Monoclinic V5SnN6 from first principles

This crystal was modelled from Ti5SnN6 (C2/m; itself made from TiN by substitution) by replacing Ti by V.

VASP relaxed the cell in PBEsol, with PBE PAW potentials (N, V_sv, Sn_d), a 520 eV cutoff, Gaussian smearing of 0.1 eV. A copy was also relaxed with the machine-learned potential PET-OMat-S.

Computing times, on virtual CPUs of a shared server
Method | k-points | One run
PBEsol (VASP) | 7×7×6 | 2.7 min on 4 CPUs
r2SCAN (VASP) | 7×7×6 | 4 min on 6 CPUs
PET-OMat-S | n/a | under 1 s on 1 CPU
One run is the wall time to compute the 12-atom cell from scratch, at fixed geometry with those k-points, plus any analysis of its bands, orbitals and charges, which differs between methods.

A machine-learned potential finds that this structure, once disturbed, distorts and gains at least 27 meV per atom. The density of states is a broadened average over interpolated bands, and can be 20% or more from the value at the Fermi level itself.

Method | Formation energy (eV/atom) | Volume per atom (Å³) | Density of states within 0.4 eV of E_F (states/eV per atom)
PBEsol | −0.726 | 9.19 | 0.69
PET-OMat-S | −0.582 | 9.58 | n/a

It has no band gap in PBEsol, and the states at the Fermi level are mainly V d. The tight-binding model GFN1-xTB has no result, as it failed a test of convergence.

At 0 K, PET-OMat-S finds it unstable, with imaginary vibration at the zone centre (down to 190i cm⁻¹).

The crystal is monoclinic (C2/m). Its primitive cell in extended XYZ format, in Å:
12
Lattice="2.6312 -4.3617 0.0683 2.6312 4.3617 0.0683 -1.622 0 4.7628" pbc="T T T"
N 0.928 -1.475 1.236
N 0.122 0 3.696
N 0.928 1.475 1.236
N 2.713 -1.475 3.663
N 3.518 0 1.204
N 2.713 1.475 3.663
V 0 0 0
V 1.82 -3.072 2.45
V 2.631 -1.667 0.068
V 2.631 1.667 0.068
V 1.82 3.072 2.45
Sn 1.82 0 2.45